Computed properties of SrIrRhSe6 (P312)

This crystal was modelled from SrIrRhO6 (P312) by replacing O by Se.

Method
Structure relaxed by PBEsol in our DFT code. Relaxed separately: the hybrid HSE06 (our DFT code), the machine-learned potential MACE-MPA-0 and r2SCAN (our DFT code).

Computing times, on virtual CPUs of a shared AMD EPYC server
Method | k-points | One run
PBEsol (our DFT code) | 6×6×5 | 43 s on 1 CPU
r2SCAN (our DFT code) | 6×6×5 | 47 s on 1 CPU
MVS (VASP) | 6×6×5 | not given
HSE06 (our DFT code) | 6×6×5 | 52 s on 8 CPUs
HISS (our DFT code) | 6×6×5 | 2.3 min on 8 CPUs
HSE06 (VASP) | 6×6×6 | not given
MACE-MPA-0 | n/a | under 1 s on 1 CPU
PBEsol+DMFT (w2dynamics) | 6×6×6 | not given
One run is the wall time to compute the 9-atom cell from scratch, at fixed geometry with those k-points, plus any analysis of its bands, orbitals and charges, which differs between methods. HSE06 (VASP) takes its exact exchange from every second k-point along each axis. DMFT's k-points and times are for primitive cells, which can have fewer atoms, and one run covers its bands and all the iterations of its loop.

The cell's proportions changed by 33% as it relaxed. A machine-learned potential finds that this structure, once disturbed, distorts and gains at least 36 meV per atom. HSE06 tends to make a metal's bands too wide and its moments too large, so a GGA is often nearer to measurement. The density of states is a broadened average over interpolated bands, and can be 20% or more from the value at the Fermi level itself.

Properties
Property | PBEsol | HSE06 | MACE-MPA-0 | r2SCAN
Formation energy (eV/atom) | −0.517 | −0.579 | −0.553 | −0.585
Volume per atom (Å³) | 22.99 | 23.23 | 24.06 | 23.77
Bulk modulus (GPa) | 75 | n/a | 56 | 71
Density of states at E_F (states/eV per atom) | 0.38 | 0.30 | n/a | 0.40
Shear modulus (GPa) | 21 | n/a | 18 | 22
Debye temperature from elasticity (K) | 208 | n/a | 195 | 212
Highest phonon at Γ (cm⁻¹) | 217 | 223 | 201 | 218

It has no band gap in PBEsol. It has none in HSE06 or HISS either. Dynamical mean-field theory (PBEsol+DMFT in w2dynamics; U = 4.5 eV and J = 0.67 eV on Rh d; a static U of 3 eV on Se p) describes the paramagnet at 600 K. Such results depend on U and J, and some true Mott insulators stay metals. The paramagnet is a Fermi liquid. It has a mass enhancement of 1.0 and no large unscreened d moment.

Stability
At 0 K, PBEsol finds it unstable, with imaginary vibration at the zone centre (down to 50i cm⁻¹).

Structure
The crystal is trigonal (P312). Its primitive cell in extended XYZ format, in Å:
9
Lattice="6.8614 0 0 -3.4307 5.9421 0 0 0 5.0753" pbc="T T T"
Se 2.74 0.004 3.879
Se 5.488 2.371 3.879
Se 2.064 3.568 3.879
Se 4.797 3.568 1.196
Se 4.122 0.004 1.196
Se 1.373 2.371 1.196
Sr 0 0 0
Rh 0 3.961 2.538
Ir 3.431 1.981 2.538